Relaxed structures: CsO2Cl

Films of CsO2Cl with (100) faces were cut to different thicknesses. Each has the bulk's composition, and bare surfaces. The in-plane lattice was held at the bulk's, and all atoms relaxed.

CsO2Cl (Cmcm), relaxed in r2SCAN (VASP):
{"group": "Cmcm", "cell": {"a": 6.569, "b": 6.618, "c": 8.466}, "sites": [["Cl", "4c", 0, 0.4671, 0.75], ["Cs", "4a", 0, 0, 0], ["O", "8g", 0.1952, 0.3296, 0.75]]}

The (100) surface of CsO2Cl (Cmcm), 6.5 Å film, relaxed in r2SCAN (VASP):
16
Lattice="8.4643 0 0 0 6.6186 0 0 0 18.8084" pbc="T T F"
O 6.348 1.338 6.665
O 2.116 5.28 6.665
Cs 0 3.309 7.747
Cs 4.232 3.309 7.747
Cl 6.348 0.342 7.861
Cl 2.116 6.276 7.861
O 6.348 1.153 9.226
O 2.116 5.466 9.226
O 2.116 2.157 9.582
O 6.348 4.462 9.582
Cl 2.116 2.967 10.947
Cl 6.348 3.652 10.947
Cs 0 0 11.061
Cs 4.232 0 11.061
O 2.116 1.971 12.144
O 6.348 4.648 12.144

The (100) surface of CsO2Cl (Cmcm), 6.5 Å film, relaxed in PBEsol (VASP):
16
Lattice="8.4011 0 0 0 6.6745 0 0 0 18.8084" pbc="T T F"
O 6.301 1.423 6.727
O 2.1 5.251 6.727
Cs 0 3.337 7.776
Cs 4.201 3.337 7.776
Cl 6.301 0.406 7.911
Cl 2.1 6.269 7.911
O 6.301 1.19 9.296
O 2.1 5.485 9.296
O 2.1 2.147 9.512
O 6.301 4.527 9.512
Cl 2.1 2.931 10.898
Cl 6.301 3.743 10.898
Cs 0 0 11.033
Cs 4.201 0 11.033
O 2.1 1.914 12.082
O 6.301 4.761 12.082

The (100) surface of CsO2Cl (Cmcm), 9.7 Å film, relaxed in r2SCAN (VASP):
24
Lattice="8.4643 0 0 0 6.6186 0 0 0 22.0414" pbc="T T F"
O 6.348 1.39 6.553
O 2.116 5.229 6.553
Cl 6.348 0.378 7.738
Cl 2.116 6.241 7.738
Cs 0 3.309 7.772
Cs 4.232 3.309 7.772
O 6.348 1.171 9.108
O 2.116 5.448 9.108
O 2.116 2.196 9.736
O 6.348 4.423 9.736
Cs 0 0 11.021
Cs 4.232 0 11.021
Cl 2.116 3.107 11.021
Cl 6.348 3.511 11.021
O 2.116 2.196 12.306
O 6.348 4.423 12.306
O 6.348 1.171 12.933
O 2.116 5.448 12.933
Cl 6.348 0.378 14.304
Cs 0 3.309 14.269
Cs 4.232 3.309 14.269
Cl 2.116 6.241 14.304
O 6.348 1.39 15.488
O 2.116 5.229 15.488

The (100) surface of CsO2Cl (Cmcm), 9.7 Å film, relaxed in PBEsol (VASP):
24
Lattice="8.4011 0 0 0 6.6745 0 0 0 22.0414" pbc="T T F"
O 6.301 1.523 6.608
O 2.1 5.151 6.608
Cl 6.301 0.458 7.75
Cs 0 3.337 7.844
Cs 4.201 3.337 7.844
Cl 2.1 6.217 7.75
O 6.301 1.184 9.162
O 2.1 5.491 9.162
O 2.1 2.208 9.732
O 6.301 4.467 9.732
Cs 0 0 11.021
Cs 4.201 0 11.021
Cl 2.1 3.12 11.021
Cl 6.301 3.555 11.021
O 2.1 2.208 12.309
O 6.301 4.467 12.309
O 6.301 1.184 12.88
O 2.1 5.491 12.88
Cs 0 3.337 14.197
Cs 4.201 3.337 14.197
Cl 6.301 0.458 14.291
Cl 2.1 6.217 14.291
O 6.301 1.523 15.434
O 2.1 5.151 15.434

The (100) surface of CsO2Cl (Cmcm), 12.9 Å film, relaxed in r2SCAN (VASP):
32
Lattice="8.4643 0 0 0 6.6186 0 0 0 25.2745" pbc="T T F"
O 6.348 1.371 6.545
O 2.116 5.248 6.545
Cl 6.348 0.362 7.733
Cs 0 3.309 7.714
Cs 4.232 3.309 7.714
Cl 2.116 6.257 7.733
O 6.348 1.157 9.102
O 2.116 5.462 9.102
O 2.116 2.202 9.648
O 6.348 4.417 9.648
Cl 2.116 3.101 10.943
Cl 6.348 3.518 10.943
Cs 0 0 11.018
Cs 4.232 0 11.018
O 2.116 2.178 12.214
O 6.348 4.44 12.214
O 6.348 1.131 13.06
O 2.116 5.488 13.06
Cl 6.348 0.209 14.332
Cs 0 3.309 14.256
Cs 4.232 3.309 14.256
Cl 2.116 6.41 14.332
O 6.348 1.107 15.627
O 2.116 5.511 15.627
O 2.116 2.152 16.172
O 6.348 4.466 16.172
Cl 2.116 2.948 17.542
Cl 6.348 3.671 17.542
Cs 0 0 17.56
Cs 4.232 0 17.56
O 2.116 1.939 18.729
O 6.348 4.68 18.729

The (100) surface of CsO2Cl (Cmcm), 12.9 Å film, relaxed in PBEsol (VASP):
32
Lattice="8.4011 0 0 0 6.6745 0 0 0 25.2745" pbc="T T F"
O 6.301 1.484 6.633
O 2.1 5.19 6.633
Cl 6.301 0.433 7.789
Cs 0 3.337 7.801
Cs 4.201 3.337 7.801
Cl 2.1 6.241 7.789
O 6.301 1.176 9.192
O 2.1 5.499 9.192
O 2.1 2.201 9.649
O 6.301 4.474 9.649
Cl 2.1 3.101 10.948
Cl 6.301 3.574 10.948
Cs 0 0 11.046
Cs 4.201 0 11.046
O 2.1 2.181 12.225
O 6.301 4.494 12.225
O 6.301 1.157 13.049
O 2.1 5.518 13.049
Cs 0 3.337 14.228
Cs 4.201 3.337 14.228
Cl 6.301 0.237 14.327
Cl 2.1 6.438 14.327
O 6.301 1.136 15.626
O 2.1 5.538 15.626
O 2.1 2.162 16.082
O 6.301 4.513 16.082
Cs 0 0 17.473
Cs 4.201 0 17.473
Cl 2.1 2.904 17.486
Cl 6.301 3.77 17.486
O 2.1 1.853 18.642
O 6.301 4.822 18.642

The (100) surface of CsO2Cl (Cmcm), 16.2 Å film, relaxed in r2SCAN (VASP):
40
Lattice="8.4643 0 0 0 6.6186 0 0 0 28.5076" pbc="T T F"
O 6.348 1.375 6.483
O 2.116 5.243 6.483
Cl 6.348 0.366 7.67
Cs 0 3.309 7.676
Cs 4.232 3.309 7.676
Cl 2.116 6.252 7.67
O 6.348 1.162 9.039
O 2.116 5.457 9.039
O 2.116 2.202 9.622
O 6.348 4.416 9.622
Cl 2.116 3.109 10.912
Cl 6.348 3.51 10.912
Cs 0 0 10.954
Cs 4.232 0 10.954
O 2.116 2.195 12.191
O 6.348 4.423 12.191
O 6.348 1.126 12.972
O 2.116 5.493 12.972
Cl 6.348 0.216 14.254
Cs 0 3.309 14.254
Cs 4.232 3.309 14.254
Cl 2.116 6.403 14.254
O 6.348 1.126 15.535
O 2.116 5.493 15.535
O 2.116 2.195 16.316
O 6.348 4.423 16.316
Cs 0 0 17.554
Cs 4.232 0 17.554
Cl 2.116 3.109 17.595
Cl 6.348 3.51 17.595
O 2.116 2.202 18.886
O 6.348 4.416 18.886
O 6.348 1.162 19.469
O 2.116 5.457 19.469
Cl 6.348 0.366 20.838
Cs 0 3.309 20.832
Cs 4.232 3.309 20.832
Cl 2.116 6.252 20.838
O 6.348 1.375 22.025
O 2.116 5.243 22.025

The (100) surface of CsO2Cl (Cmcm), 16.2 Å film, relaxed in PBEsol (VASP):
40
Lattice="8.4011 0 0 0 6.6745 0 0 0 28.5076" pbc="T T F"
O 6.301 1.499 6.615
O 2.1 5.176 6.615
Cl 6.301 0.444 7.767
Cs 0 3.337 7.816
Cs 4.201 3.337 7.816
Cl 2.1 6.231 7.767
O 6.301 1.183 9.173
O 2.1 5.492 9.173
O 2.1 2.198 9.678
O 6.301 4.476 9.678
Cs 0 0 11.019
Cs 4.201 0 11.019
Cl 2.1 3.104 10.973
Cl 6.301 3.57 10.973
O 2.1 2.19 12.256
O 6.301 4.484 12.256
O 6.301 1.168 12.967
O 2.1 5.507 12.967
Cl 6.301 0.259 14.254
Cs 0 3.337 14.254
Cs 4.201 3.337 14.254
Cl 2.1 6.416 14.254
O 6.301 1.168 15.54
O 2.1 5.507 15.54
O 2.1 2.19 16.251
O 6.301 4.484 16.251
Cs 0 0 17.489
Cs 4.201 0 17.489
Cl 2.1 3.104 17.534
Cl 6.301 3.57 17.534
O 2.1 2.198 18.829
O 6.301 4.476 18.829
O 6.301 1.183 19.335
O 2.1 5.492 19.335
Cl 6.301 0.444 20.74
Cs 0 3.337 20.692
Cs 4.201 3.337 20.692
Cl 2.1 6.231 20.74
O 6.301 1.499 21.892
O 2.1 5.176 21.892
